Relaxed structures: MgIn2GeO6

In MgIn2GeO6, every In atom was replaced by Al, Sc or Lu. Each began in the structure of MgIn2GeO6, and the atoms and the lattice relaxed within its symmetry.

MgIn2GeO6 (R3), relaxed in AM05 (VASP):
{"group": "R3", "cell": {"a": 5.27, "c": 13.909}, "sites": [["Ge", "3a", 0, 0, 0.4911], ["In", "3a", 0, 0, 0.2788], ["In", "3a", 0, 0, 0.7823], ["Mg", "3a", 0, 0, 0.9994], ["O", "9b", 0.0002, 0.3812, 0.2276], ["O", "9b", 0.0612, 0.6929, 0.067]]}

MgAl2GeO6 (R3), relaxed in AM05 (VASP):
{"group": "R3", "cell": {"a": 4.891, "c": 13.264}, "sites": [["Al", "3a", 0, 0, 0.2064], ["Al", "3a", 0, 0, 0.7079], ["Ge", "3a", 0, 0, 0.5064], ["Mg", "3a", 0, 0, 0.9959], ["O", "9b", 0.0225, 0.3495, 0.7769], ["O", "9b", 0.0549, 0.6971, 0.2725]]}

MgSc2GeO6 (R3), relaxed in AM05 (VASP):
{"group": "R3", "cell": {"a": 5.183, "c": 13.768}, "sites": [["Ge", "3a", 0, 0, 0.5081], ["Mg", "3a", 0, 0, 0.9997], ["O", "9b", 0.0043, 0.3734, 0.7736], ["O", "9b", 0.0121, 0.7184, 0.6016], ["Sc", "3a", 0, 0, 0.2147], ["Sc", "3a", 0, 0, 0.7166]]}

MgLu2GeO6 (R3), relaxed in PBEsol (our DFT code):
{"group": "R3", "cell": {"a": 5.328, "c": 13.545}, "sites": [["Ge", "3a", 0, 0, 0.5071], ["Lu", "3a", 0, 0, 0.2254], ["Lu", "3a", 0, 0, 0.7265], ["Mg", "3a", 0, 0, 0.001], ["O", "9b", 0.0322, 0.6243, 0.2649], ["O", "9b", 0.064, 0.3341, 0.1034]]}

MgLu2GeO6 (R3), relaxed in AM05 (VASP):
{"group": "R3", "cell": {"a": 5.344, "c": 13.628}, "sites": [["Ge", "3a", 0, 0, 0.4927], ["Lu", "3a", 0, 0, 0.2742], ["Lu", "3a", 0, 0, 0.7754], ["Mg", "3a", 0, 0, 0.999], ["O", "9b", 0.0628, 0.3339, 0.5632], ["O", "9b", 0.0735, 0.7084, 0.0681]]}

MgLu2GeO6 (R3), held on the lattice of MgIn2GeO6, relaxed in r2SCAN (our DFT code):
{"group": "R3", "cell": {"a": 5.249, "c": 13.837}, "sites": [["Ge", "3a", 0, 0, 0.5082], ["Lu", "3a", 0, 0, 0.2237], ["Lu", "3a", 0, 0, 0.7249], ["Mg", "3a", 0, 0, 0.0023], ["O", "9b", 0.0295, 0.6199, 0.2644], ["O", "9b", 0.0663, 0.3352, 0.1041]]}

MgLu2GeO6 (R3), held on the lattice of MgIn2GeO6, relaxed in PBEsol (our DFT code):
{"group": "R3", "cell": {"a": 5.258, "c": 13.849}, "sites": [["Ge", "3a", 0, 0, 0.508], ["Lu", "3a", 0, 0, 0.223], ["Lu", "3a", 0, 0, 0.7243], ["Mg", "3a", 0, 0, 0.0018], ["O", "9b", 0.0307, 0.6231, 0.265], ["O", "9b", 0.0635, 0.3337, 0.1042]]}

MgLu2GeO6 (R3), held on the lattice of MgIn2GeO6, relaxed in AM05 (VASP):
{"group": "R3", "cell": {"a": 5.27, "c": 13.909}, "sites": [["Ge", "3a", 0, 0, 0.4918], ["Lu", "3a", 0, 0, 0.2762], ["Lu", "3a", 0, 0, 0.7774], ["Mg", "3a", 0, 0, 0.9981], ["O", "9b", 0.0631, 0.3344, 0.5625], ["O", "9b", 0.0734, 0.71, 0.0681]]}
